Relaxed structures: Ga5NPAs3

Hydrostatic pressure was applied to Ga5NPAs3. The atoms and the lattice relaxed at each pressure.

Ga5NPAs3 (Cm), relaxed in PBEsol (VASP):
{"group": "Cm", "cell": {"a": 12.625, "b": 3.822, "c": 9.323, "beta": 120.19}, "sites": [["As", "2a", 0.1098, 0.5, 0.1727], ["As", "2a", 0.4068, 0, 0.359], ["As", "2a", 0.4929, 0.5, 0.7416], ["Ga", "2a", 0.0011, 0, 0.0069], ["Ga", "2a", 0.1249, 0.5, 0.4451], ["Ga", "2a", 0.1976, 0, 0.7645], ["Ga", "2a", 0.3062, 0.5, 0.1858], ["Ga", "2a", 0.3677, 0, 0.5932], ["N", "2a", 0.1995, 0, 0.5548], ["P", "2a", 0.2935, 0.5, 0.9264]]}

Ga5NPAs3 (Cm), at 2 GPa, relaxed in HSE06 (VASP):
{"group": "Cm", "cell": {"a": 12.569, "b": 3.8, "c": 9.283, "beta": 120.16}, "sites": [["As", "2a", 0.1099, 0.5, 0.1726], ["As", "2a", 0.4071, 0, 0.359], ["As", "2a", 0.4928, 0.5, 0.742], ["Ga", "2a", 0.0013, 0, 0.0071], ["Ga", "2a", 0.1246, 0.5, 0.4442], ["Ga", "2a", 0.1971, 0, 0.7644], ["Ga", "2a", 0.3062, 0.5, 0.1864], ["Ga", "2a", 0.368, 0, 0.5931], ["N", "2a", 0.1996, 0, 0.5546], ["P", "2a", 0.2935, 0.5, 0.9266]]}

Ga5NPAs3 (Cm), at 2 GPa, relaxed in PBEsol (VASP):
{"group": "Cm", "cell": {"a": 12.533, "b": 3.792, "c": 9.256, "beta": 120.24}, "sites": [["As", "2a", 0.0071, 0, 0.2581], ["As", "2a", 0.0929, 0.5, 0.6409], ["As", "2a", 0.3898, 0, 0.8264], ["Ga", "2a", 0.1325, 0.5, 0.4074], ["Ga", "2a", 0.1938, 0, 0.8146], ["Ga", "2a", 0.3029, 0.5, 0.2357], ["Ga", "2a", 0.3747, 0, 0.5542], ["Ga", "2a", 0.4987, 0.5, 0.9926], ["N", "2a", 0.3011, 0.5, 0.446], ["P", "2a", 0.2067, 0, 0.074]]}

Ga5NPAs3 (Cm), at 2 GPa, relaxed in r2SCAN (VASP):
{"group": "Cm", "cell": {"a": 12.558, "b": 3.8, "c": 9.274, "beta": 120.18}, "sites": [["As", "2a", 0.0071, 0, 0.2578], ["As", "2a", 0.0931, 0.5, 0.6415], ["As", "2a", 0.3904, 0, 0.8276], ["Ga", "2a", 0.1314, 0.5, 0.407], ["Ga", "2a", 0.1941, 0, 0.8138], ["Ga", "2a", 0.3027, 0.5, 0.2348], ["Ga", "2a", 0.3755, 0, 0.5559], ["Ga", "2a", 0.4988, 0.5, 0.993], ["N", "2a", 0.3005, 0.5, 0.4456], ["P", "2a", 0.2063, 0, 0.073]]}

Ga5NPAs3 (Cm), at 4 GPa, relaxed in HSE06 (VASP):
{"group": "Cm", "cell": {"a": 12.494, "b": 3.776, "c": 9.228, "beta": 120.2}, "sites": [["As", "2a", 0.0072, 0, 0.2578], ["As", "2a", 0.0926, 0.5, 0.6409], ["As", "2a", 0.3899, 0, 0.8267], ["Ga", "2a", 0.1321, 0.5, 0.4074], ["Ga", "2a", 0.1938, 0, 0.814], ["Ga", "2a", 0.3033, 0.5, 0.2359], ["Ga", "2a", 0.375, 0, 0.5551], ["Ga", "2a", 0.4986, 0.5, 0.9925], ["N", "2a", 0.3009, 0.5, 0.446], ["P", "2a", 0.2067, 0, 0.0737]]}

Ga5NPAs3 (Cm), at 4 GPa, relaxed in PBEsol (VASP):
{"group": "Cm", "cell": {"a": 12.45, "b": 3.766, "c": 9.195, "beta": 120.31}, "sites": [["As", "2a", 0.1106, 0.5, 0.1744], ["As", "2a", 0.4074, 0, 0.3592], ["As", "2a", 0.493, 0.5, 0.7421], ["Ga", "2a", 0.0016, 0, 0.0078], ["Ga", "2a", 0.1257, 0.5, 0.4465], ["Ga", "2a", 0.1966, 0, 0.764], ["Ga", "2a", 0.3063, 0.5, 0.185], ["Ga", "2a", 0.3673, 0, 0.5922], ["N", "2a", 0.1984, 0, 0.5533], ["P", "2a", 0.2932, 0.5, 0.9255]]}

Ga5NPAs3 (Cm), at 4 GPa, relaxed in r2SCAN (VASP):
{"group": "Cm", "cell": {"a": 12.479, "b": 3.774, "c": 9.215, "beta": 120.24}, "sites": [["As", "2a", 0.0071, 0, 0.2576], ["As", "2a", 0.0927, 0.5, 0.6413], ["As", "2a", 0.3901, 0, 0.8269], ["Ga", "2a", 0.1315, 0.5, 0.4075], ["Ga", "2a", 0.1941, 0, 0.8141], ["Ga", "2a", 0.3032, 0.5, 0.2351], ["Ga", "2a", 0.3751, 0, 0.5552], ["Ga", "2a", 0.4987, 0.5, 0.9927], ["N", "2a", 0.301, 0.5, 0.4462], ["P", "2a", 0.2065, 0, 0.0734]]}

Ga5NPAs3 (Cm), at 6 GPa, relaxed in HSE06 (VASP):
{"group": "Cm", "cell": {"a": 12.417, "b": 3.751, "c": 9.172, "beta": 120.26}, "sites": [["As", "2a", 0.0071, 0, 0.2576], ["As", "2a", 0.0924, 0.5, 0.6408], ["As", "2a", 0.3896, 0, 0.8259], ["Ga", "2a", 0.1323, 0.5, 0.4078], ["Ga", "2a", 0.1937, 0, 0.8144], ["Ga", "2a", 0.3037, 0.5, 0.2361], ["Ga", "2a", 0.3747, 0, 0.5545], ["Ga", "2a", 0.4984, 0.5, 0.9921], ["N", "2a", 0.3013, 0.5, 0.4466], ["P", "2a", 0.2068, 0, 0.0741]]}

Ga5NPAs3 (Cm), at 6 GPa, relaxed in PBEsol (VASP):
{"group": "Cm", "cell": {"a": 12.374, "b": 3.743, "c": 9.14, "beta": 120.38}, "sites": [["As", "2a", 0.007, 0, 0.2577], ["As", "2a", 0.0923, 0.5, 0.6407], ["As", "2a", 0.3891, 0, 0.8249], ["Ga", "2a", 0.1329, 0.5, 0.4082], ["Ga", "2a", 0.1936, 0, 0.8154], ["Ga", "2a", 0.3038, 0.5, 0.2362], ["Ga", "2a", 0.3741, 0, 0.553], ["Ga", "2a", 0.4982, 0.5, 0.9917], ["N", "2a", 0.3021, 0.5, 0.4474], ["P", "2a", 0.2069, 0, 0.0749]]}

Ga5NPAs3 (Cm), at 6 GPa, relaxed in r2SCAN (VASP):
{"group": "Cm", "cell": {"a": 12.405, "b": 3.751, "c": 9.161, "beta": 120.29}, "sites": [["As", "2a", 0.0071, 0, 0.2574], ["As", "2a", 0.0924, 0.5, 0.6411], ["As", "2a", 0.3898, 0, 0.8264], ["Ga", "2a", 0.1318, 0.5, 0.4078], ["Ga", "2a", 0.1938, 0, 0.8143], ["Ga", "2a", 0.3036, 0.5, 0.2353], ["Ga", "2a", 0.3747, 0, 0.5549], ["Ga", "2a", 0.4985, 0.5, 0.9922], ["N", "2a", 0.3015, 0.5, 0.4469], ["P", "2a", 0.2067, 0, 0.0738]]}

Ga5NPAs3 (Cm), at 8 GPa, relaxed in HSE06 (VASP):
{"group": "Cm", "cell": {"a": 12.348, "b": 3.729, "c": 9.122, "beta": 120.31}, "sites": [["As", "2a", 0.0071, 0, 0.2574], ["As", "2a", 0.0921, 0.5, 0.6407], ["As", "2a", 0.3893, 0, 0.8253], ["Ga", "2a", 0.1325, 0.5, 0.4083], ["Ga", "2a", 0.1937, 0, 0.8148], ["Ga", "2a", 0.3041, 0.5, 0.2364], ["Ga", "2a", 0.3744, 0, 0.5539], ["Ga", "2a", 0.4982, 0.5, 0.9918], ["N", "2a", 0.3017, 0.5, 0.4472], ["P", "2a", 0.2069, 0, 0.0744]]}

Ga5NPAs3 (Cm), at 8 GPa, relaxed in PBEsol (VASP):
{"group": "Cm", "cell": {"a": 12.305, "b": 3.721, "c": 9.089, "beta": 120.45}, "sites": [["As", "2a", 0.007, 0, 0.2575], ["As", "2a", 0.0921, 0.5, 0.6405], ["As", "2a", 0.3888, 0, 0.8242], ["Ga", "2a", 0.133, 0.5, 0.4087], ["Ga", "2a", 0.1935, 0, 0.8157], ["Ga", "2a", 0.3042, 0.5, 0.2365], ["Ga", "2a", 0.3738, 0, 0.5524], ["Ga", "2a", 0.498, 0.5, 0.9913], ["N", "2a", 0.3025, 0.5, 0.448], ["P", "2a", 0.2071, 0, 0.0753]]}

Ga5NPAs3 (Cm), at 8 GPa, relaxed in r2SCAN (VASP):
{"group": "Cm", "cell": {"a": 12.338, "b": 3.73, "c": 9.112, "beta": 120.34}, "sites": [["As", "2a", 0.007, 0, 0.2572], ["As", "2a", 0.0922, 0.5, 0.641], ["As", "2a", 0.3896, 0, 0.8258], ["Ga", "2a", 0.1319, 0.5, 0.4081], ["Ga", "2a", 0.1938, 0, 0.8146], ["Ga", "2a", 0.3039, 0.5, 0.2355], ["Ga", "2a", 0.3745, 0, 0.5544], ["Ga", "2a", 0.4984, 0.5, 0.9919], ["N", "2a", 0.3019, 0.5, 0.4475], ["P", "2a", 0.2068, 0, 0.074]]}
